Relaxed structures: Cd4Se2STe

A uniaxial stress strained Cd4Se2STe along [100]. Positive strain is tensile. Indices refer to the conventional cell of the ordered crystal (Pmm2). The atoms and the rest of the lattice relaxed, so that the only stress is the imposed one.

Cd4Se2STe (Pmm2), -3% uniaxial strain along [100], relaxed in r2SCAN (VASP):
{"group": "Pmm2", "cell": {"a": 4.241, "b": 8.753, "c": 6.28}, "sites": [["Cd", "1c", 0.5, 0, 0.5224], ["Cd", "1d", 0.5, 0.5, 0.4634], ["Cd", "2g", 0, 0.2314, 0.9998], ["S", "1a", 0, 0, 0.7524], ["Se", "2h", 0.5, 0.2368, 0.254], ["Te", "1b", 0, 0.5, 0.7542]]}

Cd4Se2STe (Pmm2), -3% uniaxial strain along [100], relaxed in PBE (VASP):
{"group": "Pmm2", "cell": {"a": 4.279, "b": 8.838, "c": 6.338}, "sites": [["Cd", "1c", 0.5, 0, 0.5218], ["Cd", "1d", 0.5, 0.5, 0.4651], ["Cd", "2g", 0, 0.2314, 0.9995], ["S", "1a", 0, 0, 0.7523], ["Se", "2h", 0.5, 0.2373, 0.2538], ["Te", "1b", 0, 0.5, 0.7543]]}

Cd4Se2STe (Pmm2), -1.5% uniaxial strain along [100], relaxed in r2SCAN (VASP):
{"group": "Pmm2", "cell": {"a": 4.307, "b": 8.756, "c": 6.213}, "sites": [["Cd", "1c", 0.5, 0, 0.5241], ["Cd", "1d", 0.5, 0.5, 0.4647], ["Cd", "2g", 0, 0.2312, 0.0014], ["S", "1a", 0, 0, 0.7507], ["Se", "2h", 0.5, 0.2367, 0.2524], ["Te", "1b", 0, 0.5, 0.7528]]}

Cd4Se2STe (Pmm2), -1.5% uniaxial strain along [100], relaxed in PBE (VASP):
{"group": "Pmm2", "cell": {"a": 4.346, "b": 8.84, "c": 6.275}, "sites": [["Cd", "1c", 0.5, 0, 0.5231], ["Cd", "1d", 0.5, 0.5, 0.4667], ["Cd", "2g", 0, 0.2312, 0.0009], ["S", "1a", 0, 0, 0.7507], ["Se", "2h", 0.5, 0.2373, 0.2523], ["Te", "1b", 0, 0.5, 0.7531]]}

Cd4Se2STe (Pmm2), +1.5% uniaxial strain along [100], relaxed in r2SCAN (VASP):
{"group": "Pmm2", "cell": {"a": 4.438, "b": 8.767, "c": 6.073}, "sites": [["Cd", "1c", 0.5, 0, 0.5272], ["Cd", "1d", 0.5, 0.5, 0.4674], ["Cd", "2g", 0, 0.2308, 0.0045], ["S", "1a", 0, 0, 0.7473], ["Se", "2h", 0.5, 0.2367, 0.2493], ["Te", "1b", 0, 0.5, 0.7503]]}

Cd4Se2STe (Pmm2), +1.5% uniaxial strain along [100], relaxed in PBE (VASP):
{"group": "Pmm2", "cell": {"a": 4.478, "b": 8.848, "c": 6.143}, "sites": [["Cd", "1c", 0.5, 0, 0.5257], ["Cd", "1d", 0.5, 0.5, 0.4696], ["Cd", "2g", 0, 0.2308, 0.0038], ["S", "1a", 0, 0, 0.7477], ["Se", "2h", 0.5, 0.2374, 0.2494], ["Te", "1b", 0, 0.5, 0.7507]]}

Cd4Se2STe (Pmm2), +3% uniaxial strain along [100], relaxed in r2SCAN (VASP):
{"group": "Pmm2", "cell": {"a": 4.503, "b": 8.776, "c": 5.998}, "sites": [["Cd", "1c", 0.5, 0, 0.5288], ["Cd", "1d", 0.5, 0.5, 0.4687], ["Cd", "2g", 0, 0.2307, 0.006], ["S", "1a", 0, 0, 0.7457], ["Se", "2h", 0.5, 0.2367, 0.2478], ["Te", "1b", 0, 0.5, 0.7491]]}

Cd4Se2STe (Pmm2), +3% uniaxial strain along [100], relaxed in PBE (VASP):
{"group": "Pmm2", "cell": {"a": 4.544, "b": 8.853, "c": 6.074}, "sites": [["Cd", "1c", 0.5, 0, 0.527], ["Cd", "1d", 0.5, 0.5, 0.471], ["Cd", "2g", 0, 0.2306, 0.0052], ["S", "1a", 0, 0, 0.7463], ["Se", "2h", 0.5, 0.2375, 0.248], ["Te", "1b", 0, 0.5, 0.7495]]}

Cd4Se2STe (Pmm2), +3% uniaxial strain along [100], other dimensions held, relaxed in r2SCAN (VASP):
{"group": "Pmm2", "cell": {"a": 4.503, "b": 8.761, "c": 6.145}, "sites": [["Cd", "1c", 0.5, 0, 0.5273], ["Cd", "1d", 0.5, 0.5, 0.4702], ["Cd", "2g", 0, 0.2307, 0.0058], ["S", "1a", 0, 0, 0.7465], ["Se", "2h", 0.5, 0.2369, 0.2479], ["Te", "1b", 0, 0.5, 0.7486]]}

Cd4Se2STe (Pmm2), +3% uniaxial strain along [100], other dimensions held, relaxed in PBE (VASP):
{"group": "Pmm2", "cell": {"a": 4.544, "b": 8.843, "c": 6.21}, "sites": [["Cd", "1c", 0.5, 0, 0.5256], ["Cd", "1d", 0.5, 0.5, 0.4722], ["Cd", "2g", 0, 0.2307, 0.005], ["S", "1a", 0, 0, 0.7471], ["Se", "2h", 0.5, 0.2377, 0.248], ["Te", "1b", 0, 0.5, 0.7491]]}
